Relaxed structures: Sc4IrCuZn2

In Sc4IrCuZn2, one Sc atom in 16 (next to 1 Cu, 3 Ir and 4 Zn) was replaced by Ca, Y or Zr. All runs used one cell of 32 atoms, in which the atoms and the lattice relaxed.

Ca substituting for Sc (next to 1 Cu, 3 Ir and 4 Zn) in Sc4IrCuZn2 (R-3m), 1 in 16, relaxed in r2SCAN:
{"group": "R3m", "cell": {"a": 9.302, "c": 22.744}, "sites": [["Ca", "3a", 0, 0, 0.8755], ["Cu", "3a", 0, 0, 0.0063], ["Cu", "9b", 0.1669, 0.3337, 0.3335], ["Ir", "3a", 0, 0, 0.5004], ["Ir", "9b", 0.173, 0.346, 0.8315], ["Sc", "3a", 0, 0, 0.127], ["Sc", "3a", 0, 0, 0.377], ["Sc", "3a", 0, 0, 0.6237], ["Sc", "9b", 0.0009, 0.5004, 0.8731], ["Sc", "9b", 0.1667, 0.3335, 0.7097], ["Sc", "9b", 0.1668, 0.3335, 0.4598], ["Sc", "9b", 0.1675, 0.335, 0.9564], ["Zn", "3a", 0, 0, 0.2509], ["Zn", "3a", 0, 0, 0.7465], ["Zn", "9b", 0.0006, 0.5003, 0.7488], ["Zn", "9b", 0.0101, 0.5051, 0.2516]]}

Ca substituting for Sc (next to 1 Cu, 3 Ir and 4 Zn) in Sc4IrCuZn2 (R-3m), 1 in 16, relaxed in PBEsol:
{"group": "R3m", "cell": {"a": 9.224, "c": 22.562}, "sites": [["Ca", "3a", 0, 0, 0.1244], ["Cu", "3a", 0, 0, 0.9938], ["Cu", "9b", 0.1667, 0.3334, 0.3332], ["Ir", "3a", 0, 0, 0.4996], ["Ir", "9b", 0.0126, 0.5063, 0.5019], ["Sc", "3a", 0, 0, 0.3761], ["Sc", "3a", 0, 0, 0.6232], ["Sc", "3a", 0, 0, 0.8732], ["Sc", "9b", 0.0001, 0.5, 0.6238], ["Sc", "9b", 0.0003, 0.5001, 0.8736], ["Sc", "9b", 0.0013, 0.5006, 0.3768], ["Sc", "9b", 0.1672, 0.3343, 0.4601], ["Zn", "3a", 0, 0, 0.2534], ["Zn", "3a", 0, 0, 0.7489], ["Zn", "9b", 0.1668, 0.3337, 0.5847], ["Zn", "9b", 0.1717, 0.3435, 0.0817]]}

Y substituting for Sc (next to 1 Cu, 3 Ir and 4 Zn) in Sc4IrCuZn2 (R-3m), 1 in 16, relaxed in r2SCAN:
{"group": "R3m", "cell": {"a": 9.304, "c": 22.759}, "sites": [["Cu", "3a", 0, 0, 0.0046], ["Cu", "9b", 0.1677, 0.3355, 0.3332], ["Ir", "3a", 0, 0, 0.5004], ["Ir", "9b", 0.1702, 0.3404, 0.8323], ["Sc", "3a", 0, 0, 0.1271], ["Sc", "3a", 0, 0, 0.3769], ["Sc", "3a", 0, 0, 0.6237], ["Sc", "9b", 0, 0.5, 0.8733], ["Sc", "9b", 0.0022, 0.5011, 0.1257], ["Sc", "9b", 0.167, 0.3341, 0.7097], ["Sc", "9b", 0.1685, 0.337, 0.957], ["Y", "3a", 0, 0, 0.8749], ["Zn", "3a", 0, 0, 0.2508], ["Zn", "3a", 0, 0, 0.7458], ["Zn", "9b", 0.0014, 0.5007, 0.7488], ["Zn", "9b", 0.0097, 0.5048, 0.252]]}

Y substituting for Sc (next to 1 Cu, 3 Ir and 4 Zn) in Sc4IrCuZn2 (R-3m), 1 in 16, relaxed in PBEsol:
{"group": "R3m", "cell": {"a": 9.225, "c": 22.578}, "sites": [["Cu", "3a", 0, 0, 0.5046], ["Cu", "9b", 0.1675, 0.335, 0.8332], ["Ir", "3a", 0, 0, 0.0004], ["Ir", "9b", 0.17, 0.3401, 0.3323], ["Sc", "3a", 0, 0, 0.1239], ["Sc", "3a", 0, 0, 0.627], ["Sc", "3a", 0, 0, 0.8767], ["Sc", "9b", 0.0002, 0.5001, 0.3734], ["Sc", "9b", 0.0021, 0.5011, 0.6256], ["Sc", "9b", 0.167, 0.334, 0.2095], ["Sc", "9b", 0.1683, 0.3365, 0.4571], ["Y", "3a", 0, 0, 0.375], ["Zn", "3a", 0, 0, 0.246], ["Zn", "3a", 0, 0, 0.751], ["Zn", "9b", 0.0013, 0.5006, 0.2488], ["Zn", "9b", 0.0096, 0.5048, 0.7519]]}

Zr substituting for Sc (next to 1 Cu, 3 Ir and 4 Zn) in Sc4IrCuZn2 (R-3m), 1 in 16, relaxed in r2SCAN:
{"group": "R3m", "cell": {"a": 9.266, "c": 22.694}, "sites": [["Cu", "3a", 0, 0, 0.0022], ["Cu", "9b", 0.0035, 0.5017, 0.0001], ["Ir", "3a", 0, 0, 0.5005], ["Ir", "9b", 0.1691, 0.3383, 0.8325], ["Sc", "3a", 0, 0, 0.3766], ["Sc", "3a", 0, 0, 0.6238], ["Sc", "3a", 0, 0, 0.8739], ["Sc", "9b", 0.0009, 0.5005, 0.1261], ["Sc", "9b", 0.001, 0.5005, 0.6235], ["Sc", "9b", 0.0022, 0.5011, 0.376], ["Sc", "9b", 0.1675, 0.3349, 0.2076], ["Zn", "3a", 0, 0, 0.2528], ["Zn", "3a", 0, 0, 0.7498], ["Zn", "9b", 0.1667, 0.3335, 0.5841], ["Zn", "9b", 0.1673, 0.3346, 0.0815], ["Zr", "3a", 0, 0, 0.1263]]}

Zr substituting for Sc (next to 1 Cu, 3 Ir and 4 Zn) in Sc4IrCuZn2 (R-3m), 1 in 16, relaxed in PBEsol:
{"group": "R3m", "cell": {"a": 9.189, "c": 22.512}, "sites": [["Cu", "3a", 0, 0, 0.9982], ["Cu", "9b", 0.1683, 0.3365, 0.3331], ["Ir", "3a", 0, 0, 0.4996], ["Ir", "9b", 0.0048, 0.5024, 0.5007], ["Sc", "3a", 0, 0, 0.1262], ["Sc", "3a", 0, 0, 0.3761], ["Sc", "3a", 0, 0, 0.6236], ["Sc", "9b", 0.0015, 0.5008, 0.1256], ["Sc", "9b", 0.1671, 0.3341, 0.2073], ["Sc", "9b", 0.1672, 0.3343, 0.7097], ["Sc", "9b", 0.1677, 0.3353, 0.9575], ["Zn", "3a", 0, 0, 0.2504], ["Zn", "3a", 0, 0, 0.7474], ["Zn", "9b", 0.0002, 0.5001, 0.7493], ["Zn", "9b", 0.0016, 0.5008, 0.2517], ["Zr", "3a", 0, 0, 0.8739]]}
